Relaxed structures: AlGa3P4

In AlGa3P4, a fraction x of the Ga atoms was replaced by B. Every composition used one cell of 8 atoms with 3 of these sites, and the atoms and the lattice relaxed.

AlGa2BP4 (P-42m), relaxed in PBEsol (VASP):
{"group": "P-42m", "cell": {"a": 5.242, "c": 5.176}, "sites": [["Al", "1a", 0, 0, 0], ["B", "1d", 0.5, 0.5, 0], ["Ga", "2f", 0, 0.5, 0.5], ["P", "4n", 0.2739, 0.2739, 0.7744]]}
